Relaxed structures: Cd6GaBi

In Cd6GaBi, every Cd atom was replaced by Zn or Pb. Each began in the structure of Cd6GaBi, and the atoms and the lattice relaxed within its symmetry.

Zn6GaBi (R-3m), held on the lattice of Cd6GaBi, relaxed in PBE (GPAW):
{"group": "R-3m", "cell": {"a": 4.82, "c": 29.393}, "sites": [["Bi", "3a", 0, 0, 0], ["Ga", "3b", 0, 0, 0.5], ["Zn", "6c", 0, 0, 0.1032], ["Zn", "6c", 0, 0, 0.2074], ["Zn", "6c", 0, 0, 0.3907]]}
